Relaxed structures: In2Ga2BAs5

In In2Ga2BAs5, every As atom was replaced by N or Sb. Each began in the structure of In2Ga2BAs5, and the atoms and the lattice relaxed within its symmetry.

In2Ga2BAs5 (I-4m2), relaxed in WC (SIESTA):
{"group": "I-4m2", "cell": {"a": 3.989, "c": 29.216}, "sites": [["As", "2d", 0, 0.5, 0.75], ["As", "4f", 0, 0.5, 0.1517], ["As", "4f", 0, 0.5, 0.5369], ["B", "2a", 0, 0, 0], ["Ga", "4e", 0, 0, 0.2006], ["In", "4e", 0, 0, 0.4054]]}

In2Ga2BN5 (I-4m2), unstable to distortion according to a learned potential, relaxed in PBEsol (our DFT code):
{"group": "I-4m2", "cell": {"a": 3.133, "c": 23.529}, "sites": [["B", "2a", 0, 0, 0], ["Ga", "4e", 0, 0, 0.2013], ["In", "4e", 0, 0, 0.4069], ["N", "2d", 0, 0.5, 0.75], ["N", "4f", 0, 0.5, 0.1534], ["N", "4f", 0, 0.5, 0.5321]]}

In2Ga2BN5 (I-4m2), unstable to distortion according to a learned potential, relaxed in HSE06 (our DFT code):
{"group": "I-4m2", "cell": {"a": 3.136, "c": 23.462}, "sites": [["B", "2a", 0, 0, 0], ["Ga", "4e", 0, 0, 0.2013], ["In", "4e", 0, 0, 0.4069], ["N", "2d", 0, 0.5, 0.75], ["N", "4f", 0, 0.5, 0.1531], ["N", "4f", 0, 0.5, 0.5326]]}

In2Ga2BN5 (I-4m2), unstable to distortion according to a learned potential, relaxed in WC (SIESTA):
{"group": "I-4m2", "cell": {"a": 3.147, "c": 23.683}, "sites": [["B", "2a", 0, 0, 0], ["Ga", "4e", 0, 0, 0.2014], ["In", "4e", 0, 0, 0.4071], ["N", "2d", 0, 0.5, 0.75], ["N", "4f", 0, 0.5, 0.1533], ["N", "4f", 0, 0.5, 0.532]]}

In2Ga2BSb5 (I-4m2), relaxed in PBEsol (our DFT code):
{"group": "I-4m2", "cell": {"a": 4.273, "c": 31.136}, "sites": [["B", "2a", 0, 0, 0], ["Ga", "4e", 0, 0, 0.2003], ["In", "4e", 0, 0, 0.4055], ["Sb", "2d", 0, 0.5, 0.75], ["Sb", "4f", 0, 0.5, 0.1511], ["Sb", "4f", 0, 0.5, 0.5374]]}

In2Ga2BSb5 (I-4m2), relaxed in HISS (our DFT code):
{"group": "I-4m2", "cell": {"a": 4.263, "c": 31.088}, "sites": [["B", "2a", 0, 0, 0], ["Ga", "4e", 0, 0, 0.2005], ["In", "4e", 0, 0, 0.4049], ["Sb", "2d", 0, 0.5, 0.75], ["Sb", "4f", 0, 0.5, 0.1514], ["Sb", "4f", 0, 0.5, 0.5384]]}

In2Ga2BSb5 (I-4m2), relaxed in HSE06 (our DFT code):
{"group": "I-4m2", "cell": {"a": 4.289, "c": 31.289}, "sites": [["B", "2a", 0, 0, 0], ["Ga", "4e", 0, 0, 0.2004], ["In", "4e", 0, 0, 0.4051], ["Sb", "2d", 0, 0.5, 0.75], ["Sb", "4f", 0, 0.5, 0.1512], ["Sb", "4f", 0, 0.5, 0.5381]]}

In2Ga2BSb5 (I-4m2), relaxed in WC (SIESTA):
{"group": "I-4m2", "cell": {"a": 4.305, "c": 31.338}, "sites": [["B", "2a", 0, 0, 0], ["Ga", "4e", 0, 0, 0.2003], ["In", "4e", 0, 0, 0.4054], ["Sb", "2d", 0, 0.5, 0.75], ["Sb", "4f", 0, 0.5, 0.151], ["Sb", "4f", 0, 0.5, 0.5377]]}
